Ca2CdAuZn4 (Pm)

This crystal was built from CaAuZn2 (Cmcm) by replacing 50% of the Au by Cd in an ordered pattern.

Structure relaxed by r2SCAN in the program VASP. Relaxed separately: PBEsol (VASP) and the machine-learned potential PET-MAD-S 1.6.

Computing times, on virtual CPUs of a shared Intel Xeon server
Method | k-points | One run
r2SCAN (VASP) | 9×6×8 | not given
r2SCAN (GPAW) | 9×6×8 | 8.8 min on 8 CPUs
PBEsol (VASP) | 9×6×8 | not given
rMS-RPBEl (VASP) | 9×6×8 | not given
PET-MAD-S 1.6 | n/a | under 1 s on 1 CPU
One run is the wall time to compute the 8-atom cell from scratch, at fixed geometry with those k-points, plus any analysis of its bands, orbitals and charges, which differs between methods.

To within 0.02 Å, the relaxed crystal has the higher symmetry Amm2. In a test of crystals so near a higher symmetry, about one in twenty had stopped over 1 meV per atom short of its minimum. The density of states is a broadened average over interpolated bands, and can be 20% or more from the value at the Fermi level itself.

data_Ca2CdAuZn4
_symmetry_space_group_name_H-M 'Pm'
_symmetry_Int_Tables_number 6
_cell_length_a 4.624
_cell_length_b 6.762
_cell_length_c 5.643
_cell_angle_alpha 90
_cell_angle_beta 114.13
_cell_angle_gamma 90
loop_
_atom_site_label
_atom_site_fract_x
_atom_site_fract_y
_atom_site_fract_z
Ca1 0.9081 0.5 0.8169
Ca2 0.0902 0 0.1801
Zn1 0.6189 0.31 0.2383
Zn2 0.3816 0.1856 0.7626
Cd1 0.2052 0.5 0.4111
Au1 0.7956 0 0.5902

At 0 K, PET-MAD-S 1.6 finds no imaginary vibration in a supercell of 64 atoms.

Method | Formation energy (eV/atom) | Volume per atom (Å³) | Bulk modulus (GPa) | Density of states at E_F (states/eV per atom)
r2SCAN | −0.356 | 20.13 | n/a | 0.48
PBEsol | −0.332 | 19.59 | n/a | 0.52
PET-MAD-S 1.6 | −0.377 | 20.01 | 59 | n/a

It has no band gap in r2SCAN.